Crystal record: KLiAgI3 (Pmm2)

KLiAgI3 was modelled from CsLiAgI3 (Pmm2; itself made from CsLi2I3 by substitution) by replacing Cs by K.

PBEsol: plane-wave DFT (VASP), gave the structure
HSE06@PBE: hybrid DFT (GPAW), at the PBEsol geometry
PET-MAD-S 1.6: machine-learned potential, relaxed for itself

Computing times, on virtual CPUs of a shared server
Method | k-points | One run
PBEsol (VASP) | 6×5×2 | not given
SCAN (GPAW) | 6×5×2 | 4.2 min on 2 CPUs
HSE06@PBE (GPAW) | 3×3×1 | 31 s on 2 CPUs
PET-MAD-S 1.6 | n/a | under 1 s on 1 CPU
One run is the wall time to compute the 6-atom cell from scratch, at fixed geometry with those k-points, plus any analysis of its bands, orbitals and charges, which differs between methods.

Spin-orbit coupling is left out of the properties listed below, though the crystal holds I. The formation energy's elemental references include the I2 molecule.

The crystal is orthorhombic (Pmm2). Its primitive cell in JSON:
{"lattice_angstrom": [[4.3793, 0.0, 0.0], [0.0, 4.4138, 0.0], [0.0, 0.0, 10.7067]], "species": ["Li", "Ag", "I", "I", "I", "K"], "fractional": [[0.5, 0.0, 0.1538], [0.0, 0.5, 0.845], [0.0, 0.0, 0.3105], [0.0, 0.0, 0.6844], [0.5, 0.5, 0.0049], [0.5, 0.5, 0.5014]]}

Property | PBEsol | HSE06@PBE | PET-MAD-S 1.6
Band gap (eV) | 2.44 | 3.64 | n/a
Formation energy (eV/atom) | −1.094 | n/a | −1.242
Volume per atom (Å³) | 34.49 | n/a | 35.61
Bulk modulus (GPa) | 18 | n/a | 17
Mean electronic permittivity | 3.91 | n/a | n/a
Shear modulus (GPa) | 5 | n/a | 5

In PBEsol the gap is nearly direct; the valence edge is mainly I p and Ag d; the conduction edge is mainly I s and Ag s.

At 0 K, PBEsol finds a vibration that is very soft or unstable, though local-orbital PBE in the program CP2K finds no imaginary vibration at the zone centre.